Relaxed structures: ZnSnO3

Biaxial strain was applied to ZnSnO3 in the (0001) plane. Positive strain is tensile. The atoms and the rest of the lattice relaxed, so that the only stress is the imposed one.

ZnSnO3 (R-3), relaxed in PBE (CP2K):
{"group": "R-3", "cell": {"a": 5.408, "c": 14.299}, "sites": [["O", "18f", 0.0075, 0.3054, 0.7513], ["Sn", "6c", 0, 0, 0.1486], ["Zn", "6c", 0, 0, 0.3663]]}

ZnSnO3 (R-3), +0.5% biaxial strain in the (0001) plane, relaxed in PBEsol (VASP):
{"group": "R-3", "cell": {"a": 5.342, "c": 13.976}, "sites": [["O", "18f", 0.0068, 0.3049, 0.7512], ["Sn", "6c", 0, 0, 0.149], ["Zn", "6c", 0, 0, 0.3656]]}

ZnSnO3 (R-3), +0.5% biaxial strain in the (0001) plane, relaxed in PBE (CP2K):
{"group": "R-3", "cell": {"a": 5.435, "c": 14.242}, "sites": [["O", "18f", 0.0077, 0.3057, 0.7513], ["Sn", "6c", 0, 0, 0.1487], ["Zn", "6c", 0, 0, 0.3671]]}

ZnSnO3 (R-3), +1% biaxial strain in the (0001) plane, relaxed in PBEsol (VASP):
{"group": "R-3", "cell": {"a": 5.369, "c": 13.912}, "sites": [["O", "18f", 0.007, 0.3051, 0.7512], ["Sn", "6c", 0, 0, 0.149], ["Zn", "6c", 0, 0, 0.3664]]}

ZnSnO3 (R-3), +1% biaxial strain in the (0001) plane, relaxed in PBE (CP2K):
{"group": "R-3", "cell": {"a": 5.462, "c": 14.185}, "sites": [["O", "18f", 0.0079, 0.702, 0.7514], ["Sn", "6c", 0, 0, 0.1487], ["Zn", "6c", 0, 0, 0.3681]]}

ZnSnO3 (R-3), +1.5% biaxial strain in the (0001) plane, relaxed in PBEsol (VASP):
{"group": "R-3", "cell": {"a": 5.395, "c": 13.848}, "sites": [["O", "18f", 0.0073, 0.7018, 0.7512], ["Sn", "6c", 0, 0, 0.149], ["Zn", "6c", 0, 0, 0.3673]]}

ZnSnO3 (R-3), +1.5% biaxial strain in the (0001) plane, relaxed in PBE (CP2K):
{"group": "R-3", "cell": {"a": 5.489, "c": 14.131}, "sites": [["O", "18f", 0.0081, 0.3063, 0.7514], ["Sn", "6c", 0, 0, 0.1488], ["Zn", "6c", 0, 0, 0.3689]]}

ZnSnO3 (R-3), +1.5% biaxial strain in the (0001) plane, other dimensions held, relaxed in PBEsol (VASP):
{"group": "R-3", "cell": {"a": 5.395, "c": 14.044}, "sites": [["O", "18f", 0.0075, 0.7017, 0.7516], ["Sn", "6c", 0, 0, 0.1497], ["Zn", "6c", 0, 0, 0.3669]]}

ZnSnO3 (R-3), +1.5% biaxial strain in the (0001) plane, other dimensions held, relaxed in PBE (CP2K):
{"group": "R-3", "cell": {"a": 5.489, "c": 14.301}, "sites": [["O", "18f", 0.0082, 0.3067, 0.7518], ["Sn", "6c", 0, 0, 0.1494], ["Zn", "6c", 0, 0, 0.369]]}
